Monoclinic InAlPSb from first principles

The starting structure is that of AlSb (F-43m), with 1/2 of the Sb replaced by P and 1/2 of the Al replaced by In in one ordered arrangement.

How was it computed?
Our DFT code relaxed the cell in HSE06, with our DFT code's soft PAW datasets, plane waves to 420 eV, Gaussian smearing of 0.02 eV. That geometry also served for the hybrid HISS+SOC (our DFT code). A copy was also relaxed with r2SCAN (our DFT code).

Computing times, on virtual CPUs of a shared AMD EPYC server
Method | k-points | One run
HSE06 (our DFT code) | 5×5×4 | 93 s on 2 CPUs
HSE06 (VASP) | 3×3×2 | not given
r2SCAN (our DFT code) | 5×5×4 | 63 s on 1 CPU
SCAN (VASP) | 5×5×4 | not given
TASK (VASP) | 5×5×4 | not given
HISS+SOC (our DFT code) | 3×3×3 | 4 min on 2 CPUs
G0W0@r2SCAN (VASP) | 4×4×3 | not given
evGW0@r2SCAN (VASP) | 4×4×3 | not given
One run is the wall time to compute the 8-atom cell from scratch, at fixed geometry with those k-points, plus any analysis of its bands, orbitals and charges, which differs between methods. Semilocal runs correct the energies, forces and stresses of HSE06 (VASP) for a coarse k-mesh, and a single run's time leaves them out.

The formation energy's elemental references include orthorhombic P. HISS is a doubly range-separated hybrid on PBE, with exact exchange only at middle range.

Where are the atoms?
The crystal is monoclinic (Cc). Its primitive cell in extended XYZ format, in Å:
8
Lattice="4.2595 4.2583 -0.0322 4.2595 -4.2583 -0.0322 -4.214 0 -5.9233" pbc="T T T"
Al 3.051 1.231 -0.026
Al 0.944 3.027 -2.987
P 3.322 -1.17 -4.492
P 1.17 1.17 -1.498
In -0.862 -3.324 -5.946
In 1.245 -0.934 -2.985
Sb -1.138 -0.966 -4.457
Sb 5.228 0.966 -1.527

What does the calculation predict?
Property | Method and value
Band gap (eV) | HSE06 gives 1.70, r2SCAN gives 1.37, HISS+SOC gives 1.90
Formation energy (eV/atom) | HSE06 gives −0.364, r2SCAN gives −0.378
Volume per atom (Å³) | HSE06 gives 27.00, r2SCAN gives 27.10
Harmonic-mean hole mass (m_e) | r2SCAN gives 0.19

In HSE06 the gap is direct; the valence edge is mainly Sb p and P p; the conduction edge is mainly Sb s, In s and P s. The self-consistent evGW0@r2SCAN in the program VASP gives a band gap of 1.73 eV. PBEsol in our DFT code disagrees on the formation energy, giving −0.221 eV/atom. LDA in the program VASP disagrees on the band gap, giving 0.81 eV.

What is known of its stability?
At 0 K, PBEsol in our DFT code finds no imaginary vibration at the zone centre.